Relaxed structures: WTaAs3

Films of WTaAs3 with (100) faces were cut to different thicknesses. Each has the bulk's composition, and bare surfaces. Indices refer to the conventional cell of the ordered crystal (C2/m). The in-plane lattice was held at the bulk's, and all atoms relaxed.

The (100) surface of WTaAs3 (C2/m), 5.5 Å film, relaxed in r2SCAN:
10
Lattice="9.9596 0 0 0 3.3329 0 0 0 16.7226" pbc="T T F"
As 4.435 0 6.644
As 7.445 1.666 6.65
As 0.732 0 6.812
W 2.6 1.666 7.474
Ta 8.435 0 8.325
Ta 5.543 1.666 8.397
W 1.418 0 9.249
As 3.286 1.666 9.911
As 6.533 0 10.073
As 9.543 1.666 10.079

The (100) surface of WTaAs3 (C2/m), 5.5 Å film, relaxed in PBEsol:
10
Lattice="9.8305 0 0 0 3.2672 0 0 0 16.7226" pbc="T T F"
As 4.427 0 6.649
As 7.296 1.634 6.585
As 0.698 0 6.813
W 2.583 1.634 7.472
Ta 8.304 0 8.281
Ta 5.493 1.634 8.442
W 1.383 0 9.251
As 3.268 1.634 9.91
As 6.501 0 10.137
As 9.369 1.634 10.074

The (100) surface of WTaAs3 (C2/m), 16.6 Å film, relaxed in r2SCAN:
30
Lattice="9.9596 0 0 0 3.3329 0 0 0 27.7674" pbc="T T F"
As 4.31 0 6.639
As 7.411 1.666 6.552
As 0.684 0 7.013
W 2.501 1.666 7.513
Ta 8.34 0 8.241
Ta 5.526 1.666 8.286
W 1.473 0 9.524
As 3.351 1.666 9.856
As 9.423 1.666 9.952
As 6.379 0 10.072
As 1.609 0 12.106
As 8.494 1.666 12.25
As 4.668 1.666 12.555
W 6.527 0 12.776
Ta 9.654 0 13.875
Ta 2.4 1.666 13.893
W 5.527 1.666 14.991
As 7.387 0 15.212
As 3.56 0 15.518
As 0.486 1.666 15.661
As 5.676 1.666 17.695
As 2.632 0 17.815
As 8.704 0 17.911
W 0.622 1.666 18.243
Ta 6.529 0 19.481
Ta 3.715 1.666 19.526
W 9.553 0 20.254
As 1.41 1.666 20.755
As 7.744 1.666 21.129
As 4.643 0 21.215

The (100) surface of WTaAs3 (C2/m), 16.6 Å film, relaxed in PBEsol:
30
Lattice="9.8305 0 0 0 3.2672 0 0 0 27.7674" pbc="T T F"
As 7.37 1.634 6.438
As 4.382 0 6.618
As 0.715 0 7.014
W 2.574 1.634 7.51
Ta 8.244 0 8.239
Ta 5.568 1.634 8.308
W 1.499 0 9.51
As 3.41 1.634 9.871
As 9.329 1.634 9.933
As 6.336 0 10.137
As 1.603 0 12.06
As 8.417 1.634 12.233
As 4.574 1.634 12.537
W 6.466 0 12.781
Ta 9.557 0 13.88
Ta 2.342 1.634 13.887
W 5.433 1.634 14.987
As 7.324 0 15.23
As 3.481 0 15.535
As 0.465 1.634 15.707
As 5.562 1.634 17.631
As 2.57 0 17.834
As 8.489 0 17.897
W 0.569 1.634 18.257
Ta 6.33 0 19.46
Ta 3.655 1.634 19.528
W 9.324 0 20.257
As 1.353 1.634 20.753
As 7.516 1.634 21.15
As 4.529 0 21.329

The (100) surface of WTaAs3 (C2/m), 22.1 Å film, relaxed in r2SCAN:
40
Lattice="9.9596 0 0 0 3.3329 0 0 0 33.2898" pbc="T T F"
As 4.238 0 6.625
As 7.358 1.666 6.553
As 0.617 0 7.017
W 2.437 1.666 7.51
Ta 8.277 0 8.25
Ta 5.459 1.666 8.266
W 1.4 0 9.529
As 3.281 1.666 9.855
As 9.355 1.666 9.971
As 6.299 0 10.052
As 1.518 0 12.111
As 8.431 1.666 12.277
As 4.561 1.666 12.49
W 6.427 0 12.732
Ta 9.586 0 13.935
Ta 2.314 1.666 13.893
W 5.438 1.666 14.919
As 7.286 0 15.161
As 3.488 0 15.488
As 0.44 1.666 15.726
As 5.673 1.666 17.564
As 2.626 0 17.802
As 8.786 0 18.129
W 0.675 1.666 18.371
Ta 6.487 0 19.354
Ta 3.799 1.666 19.397
W 9.646 0 20.558
As 1.552 1.666 20.799
As 7.642 1.666 21.012
As 4.596 0 21.179
As 9.774 0 23.238
As 6.718 1.666 23.319
As 2.832 1.666 23.435
W 4.714 0 23.761
Ta 7.795 0 25.04
Ta 0.655 1.666 25.024
W 3.676 1.666 25.779
As 5.496 0 26.272
As 1.876 0 26.665
As 8.715 1.666 26.736

The (100) surface of WTaAs3 (C2/m), 22.1 Å film, relaxed in PBEsol:
40
Lattice="9.8305 0 0 0 3.2672 0 0 0 33.2898" pbc="T T F"
As 7.361 1.634 6.446
As 4.358 0 6.61
As 0.694 0 7.011
W 2.551 1.634 7.501
Ta 8.229 0 8.247
Ta 5.544 1.634 8.297
W 1.474 0 9.508
As 3.385 1.634 9.863
As 9.306 1.634 9.949
As 6.317 0 10.124
As 1.564 0 12.057
As 8.403 1.634 12.258
As 4.537 1.634 12.49
W 6.431 0 12.765
Ta 9.542 0 13.924
Ta 2.311 1.634 13.88
W 5.409 1.634 14.936
As 7.289 0 15.216
As 3.462 0 15.498
As 0.464 1.634 15.756
As 5.57 1.634 17.534
As 2.572 0 17.791
As 8.576 0 18.074
W 0.625 1.634 18.354
Ta 6.322 0 19.366
Ta 3.723 1.634 19.41
W 9.433 0 20.524
As 1.497 1.634 20.8
As 7.461 1.634 21.032
As 4.47 0 21.233
As 9.548 0 23.166
As 6.558 1.634 23.341
As 2.649 1.634 23.427
W 4.56 0 23.782
Ta 7.636 0 25.043
Ta 0.49 1.634 24.993
W 3.483 1.634 25.789
As 5.34 0 26.279
As 1.676 0 26.68
As 8.503 1.634 26.844
